Relaxed structures: YAg7Al5

In YAg7Al5, one Al atom in 10 (next to 6 Ag and 4 Al) was replaced by Si, Ga or Ge. All runs used one cell of 26 atoms, in which the atoms and the lattice relaxed.

YAg7Al5 (C2), relaxed in r2SCAN:
{"group": "C2", "cell": {"a": 10.68, "b": 9.131, "c": 5.358, "beta": 119.88}, "sites": [["Ag", "2a", 0, 0.3367, 0], ["Ag", "2a", 0, 0.6531, 0], ["Ag", "2b", 0, 0.7785, 0.5], ["Ag", "4c", 0.1556, 0.4956, 0.6573], ["Ag", "4c", 0.2061, 0.0064, 0.706], ["Al", "2b", 0, 0.2242, 0.5], ["Al", "4c", 0.2454, 0.7524, 0.4965], ["Al", "4c", 0.2455, 0.7523, 0.9941], ["Y", "2a", 0, 0.0005, 0]]}

YAg7Al5 (C2), relaxed in PBEsol:
{"group": "C2", "cell": {"a": 10.61, "b": 9.056, "c": 5.319, "beta": 119.85}, "sites": [["Ag", "2a", 0, 0.3364, 0], ["Ag", "2a", 0, 0.6515, 0], ["Ag", "2b", 0, 0.7797, 0.5], ["Ag", "4c", 0.1548, 0.4958, 0.6567], ["Ag", "4c", 0.2072, 0.0067, 0.707], ["Al", "2b", 0, 0.2235, 0.5], ["Al", "4c", 0.2444, 0.7527, 0.4953], ["Al", "4c", 0.2445, 0.7526, 0.9932], ["Y", "2a", 0, 0.9996, 0]]}

YAg7Al5 (C2), relaxed in HSE06:
{"group": "C2", "cell": {"a": 10.732, "b": 9.185, "c": 5.377, "beta": 119.85}, "sites": [["Ag", "2a", 0, 0.3361, 0], ["Ag", "2a", 0, 0.6532, 0], ["Ag", "2b", 0, 0.7792, 0.5], ["Ag", "4c", 0.156, 0.4959, 0.6576], ["Ag", "4c", 0.2062, 0.0063, 0.7062], ["Al", "2b", 0, 0.2225, 0.5], ["Al", "4c", 0.2451, 0.7526, 0.4961], ["Al", "4c", 0.2452, 0.7526, 0.994], ["Y", "2a", 0, 0.0004, 0]]}

Si substituting for Al (next to 6 Ag and 4 Al) in YAg7Al5 (C2), 1 in 10, relaxed in r2SCAN:
26
Lattice="-2.6747 4.597 4.5723 2.6747 -4.597 4.5723 8.0519 4.6131 -4.5723" pbc="T T T"
Al 9.382 2.319 -2.258
Ag 7.912 4.602 -1.45
Y 0.034 0.012 0.033
Y 5.329 -0.003 0.033
Ag 2.68 1.941 0.03
Ag 5.353 3.169 -0.032
Ag 5.387 6.049 -0.032
Ag 8.049 1.929 0.053
Ag 2.693 4.575 1.415
Si 2.682 0.004 1.972
Al 8.045 0.012 2.002
Al 4.022 -2.293 2.308
Al 1.342 2.301 2.308
Al 4.033 2.302 2.315
Al 6.706 2.368 2.307
Al 1.349 6.846 2.3
Al 4.034 6.85 2.307
Ag 0.007 4.601 2.535
Ag 5.37 4.609 2.564
Ag 5.503 0.019 3.123
Ag 2.677 -1.43 4.533
Ag 2.686 1.438 4.533
Ag 0.008 2.664 4.603
Ag 5.366 2.692 4.625
Ag -0.004 0.03 5.987
Al 1.34 -2.241 6.872

Si substituting for Al (next to 6 Ag and 4 Al) in YAg7Al5 (C2), 1 in 10, relaxed in PBEsol:
26
Lattice="-2.6501 4.5741 4.5334 2.6501 -4.5741 4.5334 7.9792 4.5911 -4.5334" pbc="T T T"
Al 9.298 2.29 -2.236
Ag 7.884 4.582 -1.455
Y 0.034 0.011 0.019
Y 5.28 -0.003 0.019
Ag 2.657 1.919 0.039
Ag 5.302 3.163 -0.029
Ag 5.342 6.01 -0.029
Ag 7.975 1.924 0.059
Ag 2.67 4.556 1.379
Si 2.657 0.004 1.975
Al 7.972 0.013 1.994
Al 3.985 -2.298 2.29
Al 1.33 2.306 2.29
Al 3.996 2.31 2.297
Al 6.647 2.364 2.295
Al 1.337 6.806 2.285
Al 3.997 6.809 2.295
Ag 0.007 4.578 2.519
Ag 5.322 4.587 2.553
Ag 5.41 0.018 3.078
Ag 2.654 -1.412 4.492
Ag 2.66 1.42 4.492
Ag 0.007 2.663 4.572
Ag 5.319 2.675 4.593
Ag -0.006 0.027 5.912
Al 1.328 -2.223 6.819

Si substituting for Al (next to 6 Ag and 4 Al) in YAg7Al5 (C2), 1 in 10, relaxed in HSE06:
26
Lattice="-2.6803 4.6228 4.6012 2.6803 -4.6228 4.6012 8.0645 4.6367 -4.6012" pbc="T T T"
Al 9.4 2.322 -2.27
Ag 7.956 4.626 -1.469
Y 0.038 0.012 0.032
Y 5.335 -0.005 0.032
Ag 2.685 1.949 0.03
Ag 5.363 3.183 -0.027
Ag 5.394 6.083 -0.027
Ag 8.062 1.933 0.057
Ag 2.699 4.605 1.418
Si 2.686 0.003 1.966
Al 8.059 0.01 2.009
Al 4.026 -2.315 2.323
Al 1.346 2.322 2.323
Al 4.037 2.322 2.331
Al 6.717 2.378 2.329
Al 1.35 6.883 2.32
Al 4.04 6.888 2.329
Ag 0.006 4.626 2.553
Ag 5.378 4.633 2.589
Ag 5.481 0.017 3.132
Ag 2.681 -1.441 4.561
Ag 2.691 1.448 4.561
Ag 0.007 2.681 4.632
Ag 5.375 2.711 4.658
Ag -0.007 0.025 6.019
Al 1.342 -2.253 6.921

Ga substituting for Al (next to 6 Ag and 4 Al) in YAg7Al5 (C2), 1 in 10, relaxed in r2SCAN:
26
Lattice="-2.6692 4.6142 4.575 2.6692 -4.6142 4.575 8.0492 4.6383 -4.575" pbc="T T T"
Al 9.377 2.311 -2.262
Ag 7.984 4.629 -1.479
Y 0.01 0.006 0.009
Y 5.349 0.006 0.009
Ag 2.682 1.963 0.036
Ag 5.357 3.19 -0.037
Ag 5.382 6.074 -0.037
Ag 8.043 1.927 0.053
Ag 2.686 4.617 1.41
Ga 2.68 0.006 2
Al 8.039 0.018 2.034
Al 4.016 -2.321 2.313
Al 1.344 2.333 2.313
Al 4.031 2.339 2.313
Al 6.699 2.373 2.305
Al 1.351 6.886 2.304
Al 4.04 6.891 2.306
Ag 5.37 4.632 2.549
Ag 0.01 4.62 2.564
Ag 5.424 0.021 3.096
Ag 2.664 -1.44 4.556
Ag 2.695 1.452 4.556
Ag 0.008 2.664 4.611
Ag 5.365 2.723 4.629
Ag 0.004 0.009 5.985
Al 1.339 -2.26 6.879

Ga substituting for Al (next to 6 Ag and 4 Al) in YAg7Al5 (C2), 1 in 10, relaxed in PBEsol:
26
Lattice="-2.6494 4.5845 4.5359 2.6494 -4.5845 4.5359 7.9888 4.6081 -4.5359" pbc="T T T"
Ag 7.931 4.6 -1.47
Y 0.011 0.005 0.001
Ag 2.662 1.952 0.041
Ag 5.316 3.177 -0.034
Ag 5.343 6.028 -0.034
Ag 7.982 1.925 0.057
Ag 2.667 4.587 1.383
Ga 2.66 0.006 1.98
Al 7.979 0.018 2.012
Al 1.333 2.327 2.295
Al 4.001 2.333 2.296
Al 6.65 2.367 2.289
Al 1.341 6.833 2.287
Al 4.008 6.838 2.289
Al 6.658 6.871 2.296
Ag 5.329 4.602 2.54
Ag 0.01 4.59 2.55
Ag 5.376 0.02 3.066
Ag 2.645 -1.422 4.516
Ag 2.674 1.434 4.516
Y 2.658 4.591 4.537
Ag 0.008 2.644 4.576
Ag 5.326 2.695 4.592
Ag 0.003 0.009 5.919
Al 1.329 -2.236 6.822
Al 1.336 2.269 6.831

Ga substituting for Al (next to 6 Ag and 4 Al) in YAg7Al5 (C2), 1 in 10, relaxed in HSE06:
26
Lattice="-2.6811 4.6411 4.6006 2.6811 -4.6411 4.6006 8.0785 4.6614 -4.6006" pbc="T T T"
Al 9.413 2.314 -2.273
Ag 8.023 4.654 -1.494
Y 0.01 0.005 0.009
Y 5.37 0.005 0.009
Ag 2.693 1.97 0.038
Ag 5.378 3.202 -0.034
Ag 5.399 6.111 -0.034
Ag 8.074 1.937 0.054
Ag 2.696 4.645 1.419
Ga 2.69 0.005 1.999
Al 8.07 0.015 2.03
Al 4.032 -2.342 2.327
Al 1.347 2.352 2.327
Al 4.045 2.357 2.328
Al 6.724 2.384 2.32
Al 1.354 6.923 2.32
Al 4.053 6.928 2.32
Ag 0.009 4.646 2.583
Ag 5.389 4.656 2.572
Ag 5.435 0.018 3.107
Ag 2.678 -1.453 4.581
Ag 2.702 1.464 4.581
Ag 0.005 2.681 4.639
Ag 5.385 2.734 4.654
Ag 0.003 0.006 6.02
Al 1.344 -2.272 6.92

Ge substituting for Al (next to 6 Ag and 4 Al) in YAg7Al5 (C2), 1 in 10, relaxed in r2SCAN:
26
Lattice="-2.6733 4.618 4.5801 2.6733 -4.618 4.5801 8.0657 4.6445 -4.5801" pbc="T T T"
Al 9.393 2.309 -2.261
Ag 7.888 4.617 -1.445
Y 0.034 0.01 0.031
Y 5.336 0.003 0.031
Ag 8.059 1.94 0.048
Ag 2.684 2.035 0.011
Ag 5.373 3.191 -0.035
Ag 5.389 6.085 -0.035
Ag 2.691 4.626 1.421
Ge 2.685 0.007 1.948
Al 8.054 0.02 1.991
Al 1.35 2.344 2.314
Al 4.043 2.349 2.319
Al 6.717 2.385 2.305
Al 1.356 6.887 2.301
Al 4.045 6.89 2.305
Ag 0.011 4.625 2.581
Ag 5.381 4.638 2.566
Ag 5.547 0.041 3.135
Ag 2.659 -1.447 4.564
Ag 2.711 1.46 4.564
Ag 0.012 2.596 4.592
Ag 5.376 2.717 4.629
Ag 0.005 0.005 6.001
Al 1.34 -2.256 6.881
Al 1.346 2.287 6.895

Ge substituting for Al (next to 6 Ag and 4 Al) in YAg7Al5 (C2), 1 in 10, relaxed in PBEsol:
26
Lattice="-2.6496 4.5934 4.541 2.6496 -4.5934 4.541 7.9951 4.6203 -4.541" pbc="T T T"
Ag 7.85 4.595 -1.446
Y 0.034 0.01 0.018
Y 5.289 0.004 0.018
Ag 2.662 2.018 0.019
Ag 5.325 3.183 -0.032
Ag 5.343 6.044 -0.032
Ag 7.987 1.936 0.054
Ag 2.666 4.604 1.387
Ge 2.661 0.007 1.941
Al 7.984 0.02 1.979
Al 1.338 2.343 2.297
Al 4.006 2.35 2.301
Al 6.659 2.381 2.292
Al 1.345 6.844 2.285
Al 4.008 6.846 2.292
Al 6.662 6.877 2.301
Ag 0.012 4.6 2.57
Ag 5.334 4.614 2.554
Ag 5.468 0.039 3.095
Ag 2.636 -1.427 4.525
Ag 2.686 1.44 4.525
Ag 0.01 2.589 4.56
Ag 5.33 2.698 4.595
Ag 0.007 0.003 5.928
Al 1.328 -2.237 6.826
Al 1.335 2.263 6.838

Ge substituting for Al (next to 6 Ag and 4 Al) in YAg7Al5 (C2), 1 in 10, relaxed in HSE06:
26
Lattice="-2.6797 4.6472 4.6074 2.6797 -4.6472 4.6074 8.0769 4.6692 -4.6074" pbc="T T T"
Ag 7.937 4.645 -1.466
Y 0.035 0.011 0.028
Y 5.343 0 0.028
Ag 2.689 2.039 0.015
Ag 5.382 3.206 -0.03
Ag 5.393 6.121 -0.03
Ag 8.072 1.943 0.053
Ag 2.697 4.66 1.423
Ge 2.689 0.006 1.946
Al 8.067 0.017 2.002
Al 1.353 2.37 2.328
Al 4.045 2.372 2.334
Al 6.725 2.394 2.327
Al 1.356 6.928 2.32
Al 4.05 6.934 2.327
Al 6.731 6.955 2.334
Ag 0.009 4.653 2.599
Ag 5.388 4.664 2.59
Ag 5.519 0.035 3.141
Ag 2.665 -1.457 4.587
Ag 2.713 1.468 4.587
Ag 0.01 2.62 4.622
Ag 5.384 2.737 4.661
Ag 0.002 -0.001 6.03
Al 1.343 -2.27 6.927
Al 1.346 2.289 6.936
